Relaxed structures: Cs3RbAg2Bi2

In Cs3RbAg2Bi2, every Cs atom was replaced by Na or K. Each began in the structure of Cs3RbAg2Bi2, and the atoms and the lattice relaxed within its symmetry.

Cs3RbAg2Bi2 (Pm), relaxed in LC-ωPBE:
{"group": "Pm", "cell": {"a": 7.01, "b": 6.788, "c": 7.437, "beta": 106.7}, "sites": [["Ag", "2c", 0.4798, 0.247, 0.823], ["Bi", "1a", 0.2334, 0, 0.5674], ["Bi", "1b", 0.7134, 0.5, 0.0818], ["Cs", "1a", 0.0101, 0, 0.0015], ["Cs", "1a", 0.6613, 0, 0.3297], ["Cs", "1b", 0.9482, 0.5, 0.652], ["Rb", "1b", 0.2913, 0.5, 0.3249]]}

Na3RbAg2Bi2 (Pm), relaxed in PBEsol:
{"group": "Pm", "cell": {"a": 6.07, "b": 5.873, "c": 6.885, "beta": 102.41}, "sites": [["Ag", "2c", 0.8271, 0.2466, 0.485], ["Bi", "1a", 0.5637, 0, 0.1774], ["Bi", "1b", 0.1015, 0.5, 0.7807], ["Na", "1a", 0.3657, 0, 0.6497], ["Na", "1a", 0.9944, 0, 0.9643], ["Na", "1b", 0.6543, 0.5, 0.9681], ["Rb", "1b", 0.2695, 0.5, 0.3071]]}

Na3RbAg2Bi2 (Pm), relaxed in LC-ωPBE:
{"group": "Pm", "cell": {"a": 6.064, "b": 5.879, "c": 6.933, "beta": 101.26}, "sites": [["Ag", "2c", 0.8256, 0.248, 0.4845], ["Bi", "1a", 0.5742, 0, 0.1846], ["Bi", "1b", 0.0953, 0.5, 0.7719], ["Na", "1a", 0.009, 0, 0.9775], ["Na", "1a", 0.3635, 0, 0.658], ["Na", "1b", 0.6461, 0.5, 0.9606], ["Rb", "1b", 0.2641, 0.5, 0.2956]]}

K3RbAg2Bi2 (Pm), relaxed in PBEsol:
{"group": "Pm", "cell": {"a": 6.674, "b": 6.351, "c": 6.93, "beta": 104.29}, "sites": [["Ag", "2c", 0.8281, 0.2495, 0.4769], ["Bi", "1a", 0.5614, 0, 0.2032], ["Bi", "1b", 0.0896, 0.5, 0.7543], ["K", "1a", 0.3514, 0, 0.647], ["K", "1a", 0.9999, 0, 0.9848], ["K", "1b", 0.6488, 0.5, 0.9674], ["Rb", "1b", 0.2959, 0.5, 0.3068]]}

K3RbAg2Bi2 (Pm), relaxed in LC-ωPBE:
{"group": "Pm", "cell": {"a": 6.714, "b": 6.378, "c": 6.976, "beta": 103.46}, "sites": [["Ag", "2c", 0.8272, 0.2503, 0.4771], ["Bi", "1a", 0.5687, 0, 0.21], ["Bi", "1b", 0.0832, 0.5, 0.7474], ["K", "1a", 0.0095, 0, 0.9918], ["K", "1a", 0.3563, 0, 0.6556], ["K", "1b", 0.6401, 0.5, 0.9604], ["Rb", "1b", 0.2911, 0.5, 0.2977]]}
